Relaxed structures: SrSi2

A uniaxial stress strained SrSi2 along [001]. Positive strain is tensile. The atoms and the rest of the lattice relaxed, so that the only stress is the imposed one.

SrSi2 (I41/amd), -2.4% uniaxial strain along [001], relaxed in r2SCAN (VASP):
{"group": "I4_1/amd", "origin": 2, "cell": {"a": 4.476, "c": 13.487}, "sites": [["Si", "8e", 0, 0.25, 0.2899], ["Sr", "4a", 0, 0.25, 0.875]]}

SrSi2 (I41/amd), -2.4% uniaxial strain along [001], relaxed in PBEsol (VASP):
{"group": "I4_1/amd", "origin": 2, "cell": {"a": 4.42, "c": 13.412}, "sites": [["Si", "8e", 0, 0.25, 0.2893], ["Sr", "4a", 0, 0.25, 0.875]]}

SrSi2 (I41/amd), -2.4% uniaxial strain along [001], relaxed in PBE (CP2K):
{"group": "I4_1/amd", "origin": 2, "cell": {"a": 4.49, "c": 13.475}, "sites": [["Si", "8e", 0, 0.25, 0.2894], ["Sr", "4a", 0, 0.25, 0.875]]}

SrSi2 (I41/amd), -1.2% uniaxial strain along [001], relaxed in r2SCAN (VASP):
{"group": "I4_1/amd", "origin": 2, "cell": {"a": 4.461, "c": 13.653}, "sites": [["Si", "8e", 0, 0.25, 0.2905], ["Sr", "4a", 0, 0.25, 0.875]]}

SrSi2 (I41/amd), -1.2% uniaxial strain along [001], relaxed in PBEsol (VASP):
{"group": "I4_1/amd", "origin": 2, "cell": {"a": 4.405, "c": 13.577}, "sites": [["Si", "8e", 0, 0.25, 0.29], ["Sr", "4a", 0, 0.25, 0.875]]}

SrSi2 (I41/amd), -1.2% uniaxial strain along [001], relaxed in PBE (CP2K):
{"group": "I4_1/amd", "origin": 2, "cell": {"a": 4.473, "c": 13.64}, "sites": [["Si", "8e", 0, 0.25, 0.29], ["Sr", "4a", 0, 0.25, 0.875]]}

SrSi2 (I41/amd), +1.2% uniaxial strain along [001], relaxed in r2SCAN (VASP):
{"group": "I4_1/amd", "origin": 2, "cell": {"a": 4.434, "c": 13.984}, "sites": [["Si", "8e", 0, 0.25, 0.2917], ["Sr", "4a", 0, 0.25, 0.875]]}

SrSi2 (I41/amd), +1.2% uniaxial strain along [001], relaxed in PBEsol (VASP):
{"group": "I4_1/amd", "origin": 2, "cell": {"a": 4.375, "c": 13.907}, "sites": [["Si", "8e", 0, 0.25, 0.2912], ["Sr", "4a", 0, 0.25, 0.875]]}

SrSi2 (I41/amd), +1.2% uniaxial strain along [001], relaxed in PBE (CP2K):
{"group": "I4_1/amd", "origin": 2, "cell": {"a": 4.443, "c": 13.972}, "sites": [["Si", "8e", 0, 0.25, 0.2914], ["Sr", "4a", 0, 0.25, 0.875]]}

SrSi2 (I41/amd), +2.4% uniaxial strain along [001], relaxed in r2SCAN (VASP):
{"group": "I4_1/amd", "origin": 2, "cell": {"a": 4.423, "c": 14.15}, "sites": [["Si", "8e", 0, 0.25, 0.2923], ["Sr", "4a", 0, 0.25, 0.875]]}

SrSi2 (I41/amd), +2.4% uniaxial strain along [001], relaxed in PBEsol (VASP):
{"group": "I4_1/amd", "origin": 2, "cell": {"a": 4.362, "c": 14.072}, "sites": [["Si", "8e", 0, 0.25, 0.2917], ["Sr", "4a", 0, 0.25, 0.875]]}

SrSi2 (I41/amd), +2.4% uniaxial strain along [001], relaxed in PBE (CP2K):
{"group": "I4_1/amd", "origin": 2, "cell": {"a": 4.429, "c": 14.137}, "sites": [["Si", "8e", 0, 0.25, 0.292], ["Sr", "4a", 0, 0.25, 0.875]]}

SrSi2 (I41/amd), +2.4% uniaxial strain along [001], other dimensions held, relaxed in r2SCAN (VASP):
{"group": "I4_1/amd", "origin": 2, "cell": {"a": 4.447, "c": 14.15}, "sites": [["Si", "8e", 0, 0.25, 0.2922], ["Sr", "4a", 0, 0.25, 0.875]]}

SrSi2 (I41/amd), +2.4% uniaxial strain along [001], other dimensions held, relaxed in PBEsol (VASP):
{"group": "I4_1/amd", "origin": 2, "cell": {"a": 4.389, "c": 14.072}, "sites": [["Si", "8e", 0, 0.25, 0.2916], ["Sr", "4a", 0, 0.25, 0.875]]}

SrSi2 (I41/amd), +2.4% uniaxial strain along [001], other dimensions held, relaxed in PBE (CP2K):
{"group": "I4_1/amd", "origin": 2, "cell": {"a": 4.458, "c": 14.137}, "sites": [["Si", "8e", 0, 0.25, 0.2919], ["Sr", "4a", 0, 0.25, 0.875]]}
